Monoclinic Cd2TeSSe4 from first principles

Cd2TeSSe4 was modelled from HgTeSe2 (C2/m) by replacing Hg by Cd, then making a 1 + 1 superlattice of Te and S (001) planes (on the ordered crystal's own axes).

How was it computed?
We optimised the atoms and lattice with plane-wave r2SCAN in VASP, keeping the symmetry. We then ran the hybrid HSE06 (VASP) on the result. For comparison we relaxed it with PBEsol (VASP).

Computing times, on virtual CPUs of a shared Intel Xeon server
Method | k-points | One run
r2SCAN (VASP) | 11×11×3 | not given
r2SCAN (GPAW) | 11×11×3 | 4.8 min on 8 CPUs
PBEsol (VASP) | 11×11×3 | not given
revTPSS (VASP) | 11×11×3 | not given
v2-sregTM (VASP) | 11×11×3 | not given
HSE06 (VASP) | 12×12×4 | not given
One run is the wall time to compute the 8-atom cell from scratch, at fixed geometry with those k-points, plus any analysis of its bands, orbitals and charges, which differs between methods. HSE06 (VASP) takes its exact exchange from every second k-point along each axis.

A machine-learned potential finds that this structure, once disturbed, distorts and gains at least 72 meV per atom. The formation energy's elemental references include the S8 molecule. HSE06 tends to make a metal's bands too wide and its moments too large, so a GGA is often nearer to measurement. The density of states is a broadened average over interpolated bands, and can be 20% or more from the value at the Fermi level itself.

Where are the atoms?
The crystal is monoclinic (C2/m). Its primitive cell in fractional coordinates:
a, b, c = 3.841, 4.236, 13.685 Å; α, β, γ = 90.72°, 90°, 116.96°
Se 0.2099 0.4197 0.6267
Se 0.721 0.442 0.1014
Se 0.2901 0.5803 0.8733
Se 0.779 0.558 0.3986
S 0.75 0.5 0.75
Te 0.25 0.5 0.25
Cd 0.0051 0.0102 0.9859
Cd 0.4949 0.9898 0.5141

What does the calculation predict?
Property | Method and value
Formation energy (eV/atom) | r2SCAN gives −0.174, PBEsol gives −0.137
Volume per atom (Å³) | r2SCAN gives 24.80, PBEsol gives 23.93
Density of states within 0.4 eV of E_F (states/eV per atom) | r2SCAN gives 0.15, HSE06 gives 0.07, PBEsol gives 0.20

It has no band gap in r2SCAN, and the states at the Fermi level are mainly Se p and Te p. It has none in HSE06 either.

What is known of its stability?
At 0 K, the machine-learned potential SevenNet-0 finds it unstable, with imaginary vibration at the zone centre (down to 248i cm⁻¹).